Relaxed structures: Cu2Al

The outermost plane of Al on both faces of a (10-10) film of Cu2Al was replaced by Ag, In or Pt. The film has 18 atoms in its cell. They relaxed, at the in-plane lattice that an earlier step gave it.

A (10-10) film of Cu2Al, about 11 Å thick ({211} on the underlying cubic axes), relaxed in PBEsol:
18
Lattice="4.1076 0 0 0 5.0331 0 0 0 22.4861" pbc="T T F"
Al 0 3.356 6.602
Cu 0 0.831 6.701
Cu 2.054 2.184 7.509
Cu 2.054 4.71 7.551
Al 0 1.704 8.923
Cu 0 4.275 8.93
Cu 2.054 0.833 10.038
Al 2.054 3.383 9.979
Cu 0 0 11.243
Cu 0 2.517 11.243
Cu 2.054 4.2 12.448
Al 2.054 1.65 12.508
Cu 0 0.758 13.556
Al 0 3.329 13.563
Cu 2.054 0.323 14.935
Cu 2.054 2.849 14.977
Cu 0 4.202 15.785
Al 0 1.677 15.885

A (10-10) film of Cu2Al, about 11 Å thick ({211} on the underlying cubic axes), relaxed in r2SCAN:
18
Lattice="4.1076 0 0 0 5.0331 0 0 0 22.4861" pbc="T T F"
Al 0 3.376 6.589
Cu 0 0.855 6.675
Cu 2.054 2.222 7.506
Cu 2.054 4.744 7.542
Al 0 1.721 8.908
Cu 0 4.288 8.92
Cu 2.054 0.837 10.033
Al 2.054 3.382 9.977
Cu 0 0 11.243
Cu 0 2.517 11.243
Al 2.054 1.651 12.509
Cu 2.054 4.196 12.453
Cu 0 0.746 13.566
Al 0 3.312 13.578
Cu 2.054 0.289 14.944
Cu 2.054 2.811 14.98
Cu 0 4.178 15.811
Al 0 1.657 15.897

A (10-10) film of Cu2Al, about 11 Å thick ({211} on the underlying cubic axes), with Ag for the outermost Al, relaxed in PBEsol:
18
Lattice="4.1076 0 0 0 5.0331 0 0 0 22.2828" pbc="T T F"
Ag 0 3.42 6.351
Cu 0 0.892 6.604
Cu 2.054 2.296 7.504
Cu 2.054 4.852 7.516
Al 0 1.72 8.814
Cu 0 4.274 8.813
Cu 2.054 0.861 9.906
Al 2.054 3.418 9.922
Cu 0 0 11.141
Cu 0 2.517 11.141
Al 2.054 1.615 12.361
Cu 2.054 4.172 12.377
Cu 0 0.759 13.47
Al 0 3.314 13.469
Cu 2.054 0.182 14.767
Cu 2.054 2.737 14.779
Cu 0 4.141 15.679
Ag 0 1.614 15.932

A (10-10) film of Cu2Al, about 11 Å thick ({211} on the underlying cubic axes), with Ag for the outermost Al, relaxed in r2SCAN:
18
Lattice="4.1076 0 0 0 5.0331 0 0 0 22.2828" pbc="T T F"
Ag 0 3.519 6.264
Cu 0 0.993 6.559
Cu 2.054 2.425 7.515
Cu 2.054 4.978 7.523
Al 0 1.694 8.808
Cu 0 4.24 8.78
Cu 2.054 0.863 9.931
Al 2.054 3.416 9.919
Cu 0 0 11.141
Cu 0 2.517 11.141
Al 2.054 1.617 12.364
Cu 2.054 4.17 12.352
Cu 0 0.793 13.503
Al 0 3.339 13.475
Cu 2.054 0.055 14.76
Cu 2.054 2.609 14.768
Cu 0 4.04 15.724
Ag 0 1.514 16.019

A (10-10) film of Cu2Al, about 11 Å thick ({211} on the underlying cubic axes), with In for the outermost Al, relaxed in PBEsol:
18
Lattice="4.1076 0 0 0 5.0331 0 0 0 22.2828" pbc="T T F"
In 0 3.496 6.021
Cu 0 0.983 6.542
Cu 2.054 2.437 7.546
Cu 2.054 5.015 7.644
Cu 0 4.067 8.702
Al 0 1.543 8.832
Al 2.054 3.429 9.864
Cu 2.054 0.899 10.065
Cu 0 0 11.141
Cu 0 2.517 11.141
Cu 2.054 4.134 12.218
Al 2.054 1.604 12.419
Al 0 3.49 13.451
Cu 0 0.967 13.58
Cu 2.054 0.018 14.639
Cu 2.054 2.596 14.737
Cu 0 4.05 15.741
In 0 1.537 16.262

A (10-10) film of Cu2Al, about 11 Å thick ({211} on the underlying cubic axes), with In for the outermost Al, relaxed in r2SCAN:
18
Lattice="4.1076 0 0 0 5.0331 0 0 0 22.2828" pbc="T T F"
In 0 3.504 5.991
Cu 0 0.991 6.524
Cu 2.054 2.457 7.536
Cu 2.054 5.032 7.63
Cu 0 4.097 8.701
Al 0 1.573 8.818
Al 2.054 3.419 9.866
Cu 2.054 0.89 10.053
Cu 0 0 11.141
Cu 0 2.517 11.141
Cu 2.054 4.143 12.23
Al 2.054 1.614 12.417
Al 0 3.46 13.465
Cu 0 0.936 13.582
Cu 2.054 0.001 14.653
Cu 2.054 2.577 14.747
Cu 0 4.042 15.759
In 0 1.529 16.292

A (10-10) film of Cu2Al, about 11 Å thick ({211} on the underlying cubic axes), with Pt for the outermost Al, relaxed in PBEsol:
18
Lattice="4.1076 0 0 0 5.0331 0 0 0 22.2828" pbc="T T F"
Cu 0 0.59 6.561
Pt 0 3.127 6.621
Cu 2.054 1.815 7.229
Cu 2.054 4.416 7.43
Al 0 1.933 8.715
Cu 0 4.49 8.833
Cu 2.054 0.946 9.761
Al 2.054 3.506 9.998
Cu 0 0 11.141
Cu 0 2.517 11.141
Al 2.054 1.527 12.285
Cu 2.054 4.087 12.522
Cu 0 0.543 13.45
Al 0 3.1 13.567
Cu 2.054 0.618 14.853
Cu 2.054 3.218 15.054
Pt 0 1.906 15.662
Cu 0 4.443 15.722

A (10-10) film of Cu2Al, about 11 Å thick ({211} on the underlying cubic axes), with Pt for the outermost Al, relaxed in r2SCAN:
18
Lattice="4.1076 0 0 0 5.0331 0 0 0 22.2828" pbc="T T F"
Cu 0 0.563 6.539
Pt 0 3.099 6.589
Cu 2.054 1.782 7.235
Cu 2.054 4.385 7.428
Al 0 1.941 8.705
Cu 0 4.491 8.825
Cu 2.054 0.935 9.766
Al 2.054 3.489 9.994
Cu 0 0 11.141
Cu 0 2.517 11.141
Al 2.054 1.544 12.289
Cu 2.054 4.098 12.517
Cu 0 0.542 13.458
Al 0 3.092 13.578
Cu 2.054 0.648 14.855
Cu 2.054 3.252 15.048
Pt 0 1.935 15.694
Cu 0 4.47 15.744
